Relaxed structures: Cd2Zn2S3Se

One point defect at a time was put into Cd2Zn2S3Se: Cd-on-Zn antisite (site 3 of 4); Se vacancy (next to 4 Cd). The perfect cell has 48 atoms. Its lattice was held, and the atoms relaxed.

Cd2Zn2S3Se (P3m1), relaxed in PBEsol:
{"group": "P3m1", "cell": {"a": 3.983, "c": 26.382}, "sites": [["Cd", "1a", 0, 0, 0.018], ["Cd", "1a", 0, 0, 0.4901], ["Cd", "1b", "1/3", "2/3", 0.7441], ["Cd", "1c", "2/3", "1/3", 0.8754], ["S", "1a", 0, 0, 0.1129], ["S", "1b", "1/3", "2/3", 0.2266], ["S", "1b", "1/3", "2/3", 0.4539], ["S", "1b", "1/3", "2/3", 0.839], ["S", "1c", "2/3", "1/3", 0.3408], ["S", "1c", "2/3", "1/3", 0.7079], ["Se", "1a", 0, 0, 0.5893], ["Se", "1c", "2/3", "1/3", 0.9742], ["Zn", "1b", "1/3", "2/3", 0.1386], ["Zn", "1b", "1/3", "2/3", 0.3663], ["Zn", "1c", "2/3", "1/3", 0.2527], ["Zn", "1c", "2/3", "1/3", 0.6206]]}

A neutral Cd-on-Zn antisite (site 3 of 4) in Cd2Zn2S3Se (P3m1), 48-atom cell, relaxed in PBEsol:
{"group": "P31m", "cell": {"a": 6.898, "c": 26.382}, "sites": [["Cd", "1a", 0, 0, 0.255], ["Cd", "1a", 0, 0, 0.6345], ["Cd", "2b", "1/3", "2/3", 0.2554], ["Cd", "3c", 0, 0.3322, 0.9826], ["Cd", "3c", 0, 0.3383, 0.5081], ["Cd", "3c", 0, 0.6663, 0.1246], ["S", "1a", 0, 0, 0.1603], ["S", "1a", 0, 0, 0.54], ["S", "1a", 0, 0, 0.7733], ["S", "2b", "1/3", "2/3", 0.1607], ["S", "2b", "1/3", "2/3", 0.5459], ["S", "2b", "1/3", "2/3", 0.7756], ["S", "3c", 0, 0.3323, 0.888], ["S", "3c", 0, 0.6463, 0.6614], ["S", "3c", 0, 0.6672, 0.291], ["Se", "3c", 0, 0.3345, 0.4091], ["Se", "3c", 0, 0.6658, 0.0261], ["Zn", "1a", 0, 0, 0.8615], ["Zn", "2b", "1/3", "2/3", 0.6335], ["Zn", "2b", "1/3", "2/3", 0.8633], ["Zn", "3c", 0, 0.6627, 0.7492], ["Zn", "3c", 0, 0.6673, 0.3783]]}

A neutral Se vacancy (next to 4 Cd) in Cd2Zn2S3Se (P3m1), 48-atom cell, relaxed in PBEsol:
{"group": "P31m", "cell": {"a": 6.898, "c": 26.382}, "sites": [["Cd", "1a", 0, 0, 0.1064], ["Cd", "2b", "1/3", "2/3", 0.1191], ["Cd", "3c", 0, 0.3289, 0.2492], ["Cd", "3c", 0, 0.6658, 0.5089], ["Cd", "3c", 0, 0.7417, 0.9925], ["S", "1a", 0, 0, 0.2886], ["S", "1a", 0, 0, 0.6627], ["S", "2b", "1/3", "2/3", 0.2859], ["S", "2b", "1/3", "2/3", 0.6622], ["S", "3c", 0, 0.3216, 0.1529], ["S", "3c", 0, 0.3327, 0.5466], ["S", "3c", 0, 0.3348, 0.779], ["S", "3c", 0, 0.6716, 0.8956], ["Se", "2b", "1/3", "2/3", 0.0203], ["Se", "3c", 0, 0.6652, 0.4081], ["Zn", "1a", 0, 0, 0.3768], ["Zn", "1a", 0, 0, 0.7521], ["Zn", "2b", "1/3", "2/3", 0.3747], ["Zn", "2b", "1/3", "2/3", 0.7514], ["Zn", "3c", 0, 0.3329, 0.8682], ["Zn", "3c", 0, 0.333, 0.6354]]}
